Mg5Ni9P7 (P-6)

The starting structure is Materials Project mp-1210655.

VASP relaxed the atoms and the lattice in PBE, with PBE PAW potentials (Mg, P, Ni_pv), a 520 eV cutoff, Gaussian smearing of 0.1 eV and 3×3×7 k-points along the computed cell's own vectors. The spins are collinear and spin–orbit coupling is left out, so no moment has an orbital part. An atom's moment is the part within a sphere round it, so the atoms' moments needn't add up to the cell's.

Computing times, on virtual CPUs of a shared server
Method | k-points | Work | Runs | Total CPU time
PBE (VASP) | 3×3×7 | 1 cell of 21 atoms, relaxed | 5 | 2.1 h
A total includes any relaxation, mostly from another method's geometry, and further runs for band edges, spin states, other properties or references, whose cells and meshes can differ.

The PBE formation energy is against the pure elements, each relaxed by the same method, and has no fitted corrections. In a test on known compounds, such values lay typically 0.05 eV per atom from measured enthalpies, and over 0.18 in one case of ten. It doesn't show whether the crystal is stable against other compounds.

The crystal is hexagonal (P-6). Its 21-atom cell in fractional coordinates:
a, b, c = 9.298, 9.298, 3.649 Å; α, β, γ = 90°, 90°, 120°
Mg 0.4395 0.8938 0
Mg 0.1062 0.5457 0
Mg 0.4543 0.5605 0
Mg 0 0 0.5
Mg 0.6667 0.3333 0
P 0.196 0.953 0
P 0.047 0.2431 0
P 0.7569 0.804 0
P 0.3333 0.6667 0.5
P 0.6464 0.093 0.5
P 0.907 0.5535 0.5
P 0.4465 0.3536 0.5
Ni 0.4056 0.0989 0.5
Ni 0.9011 0.3067 0.5
Ni 0.6933 0.5944 0.5
Ni 0.94 0.7214 0
Ni 0.2786 0.2186 0
Ni 0.7814 0.06 0
Ni 0.1695 0.7939 0.5
Ni 0.2061 0.3756 0.5
Ni 0.6244 0.8305 0.5

Spin moments in μB, in the same order of atoms:
PBE: 0.00 0.00 0.00 0.00 0.00 0.00 0.00 0.00 0.00 0.00 0.00 0.00 0.00 0.00 0.00 0.00 0.00 0.00 0.00 0.00 0.00

Net spin moment of the 21-atom cell: PBE gives 0.00 μB
Formation energy: PBE gives −0.604 eV/atom
Volume: PBE gives 13.01 Å³ per atom

In PBE the state given has no atom with a moment of 0.1 μB or more, and no gap or one of under 0.1 eV. Its spins started with sizes of 1.5 μB on Ni. The crystal was first relaxed from a start with parallel spins, and two other patterns of signs were then tried at that geometry. Both ended with much the same moments as the first. An order that wasn't tried may lie lower. The relaxation kept the symmetry of the atoms and their starting spins. Any distortions of under 0.02 Å were then averaged out.